Relaxed structures: Co2PdNi2

The outermost plane of Pd on both faces of a (10-11) film of Co2PdNi2 was replaced by Cu, Ru or Pt. The film has 20 atoms in its cell. They relaxed, at the in-plane lattice that an earlier step gave it.

A (10-11) film of Co2PdNi2, about 9 Å thick (on the ordered crystal's own axes), spin-polarized, relaxed in PBEsol:
20
Lattice="10.3059 0.0003 0 -0.3129 2.5198 0 0 0 21.3565" pbc="T T F"
Ni 7.765 2.243 6.784
Co 4.033 0.501 7.215
Pd 10.075 1.251 7.153
Co 5.721 1.99 7.956
Ni 1.934 0.24 8.271
Ni 7.768 0.965 8.792
Co 3.639 1.731 9.194
Pd 9.71 2.485 9.512
Co 5.705 0.708 10.032
Ni 1.611 1.479 10.446
Ni 7.444 2.204 10.911
Co 3.662 0.455 11.325
Pd 9.65 1.198 11.845
Co 5.415 1.952 12.162
Ni 1.599 0.198 12.564
Ni 7.433 0.923 13.085
Co 3.333 1.693 13.4
Co 5.334 0.662 14.142
Pd 9.285 2.432 14.203
Ni 1.289 1.439 14.572

A (10-11) film of Co2PdNi2, about 9 Å thick (on the ordered crystal's own axes), with Cu for the outermost Pd, spin-polarized, relaxed in PBEsol:
20
Lattice="10.3059 0.0003 0 -0.3129 2.5198 0 0 0 20.7879" pbc="T T F"
Ni 7.931 2.264 6.613
Co 4.065 0.505 6.923
Cu 10.141 1.259 6.993
Co 5.755 1.994 7.675
Ni 1.954 0.243 7.977
Ni 7.767 0.964 8.565
Co 3.658 1.733 8.897
Pd 9.717 2.486 9.205
Co 5.701 0.708 9.757
Ni 1.611 1.479 10.123
Ni 7.443 2.203 10.665
Co 3.666 0.455 11.031
Pd 9.643 1.197 11.583
Co 5.397 1.949 11.891
Ni 1.6 0.199 12.223
Ni 7.413 0.92 12.811
Co 3.299 1.689 13.113
Cu 9.219 2.424 13.795
Co 5.302 0.658 13.865
Ni 1.123 1.419 14.175

A (10-11) film of Co2PdNi2, about 9 Å thick (on the ordered crystal's own axes), with Ru for the outermost Pd, spin-polarized, relaxed in PBEsol:
20
Lattice="10.3059 0.0003 0 -0.3129 2.5198 0 0 0 20.7879" pbc="T T F"
Ni 7.804 2.248 6.425
Co 4.028 0.5 6.933
Ru 9.994 1.241 6.975
Co 5.724 1.99 7.676
Ni 1.898 0.236 7.934
Ni 7.782 0.966 8.451
Co 3.631 1.73 8.908
Pd 9.715 2.486 9.244
Co 5.691 0.707 9.746
Ni 1.614 1.48 10.184
Ni 7.44 2.203 10.604
Co 3.676 0.456 11.042
Pd 9.645 1.198 11.544
Co 5.423 1.953 11.88
Ni 1.585 0.197 12.337
Ni 7.469 0.927 12.854
Co 3.33 1.693 13.112
Ru 9.366 2.442 13.813
Co 5.339 0.663 13.855
Ni 1.25 1.434 14.362

A (10-11) film of Co2PdNi2, about 9 Å thick (on the ordered crystal's own axes), with Pt for the outermost Pd, spin-polarized, relaxed in PBEsol:
20
Lattice="10.3059 0.0003 0 -0.3129 2.5198 0 0 0 20.7879" pbc="T T F"
Ni 7.795 2.247 6.496
Co 4.05 0.503 6.922
Pt 10.076 1.251 6.886
Co 5.727 1.99 7.674
Ni 1.929 0.24 7.933
Ni 7.759 0.963 8.517
Co 3.641 1.731 8.9
Pd 9.714 2.485 9.239
Co 5.702 0.708 9.752
Ni 1.622 1.481 10.151
Ni 7.432 2.202 10.637
Co 3.666 0.455 11.036
Pd 9.646 1.198 11.549
Co 5.413 1.951 11.888
Ni 1.608 0.2 12.271
Ni 7.438 0.924 12.855
Co 3.327 1.692 13.114
Co 5.317 0.66 13.866
Pt 9.284 2.432 13.902
Ni 1.26 1.436 14.292
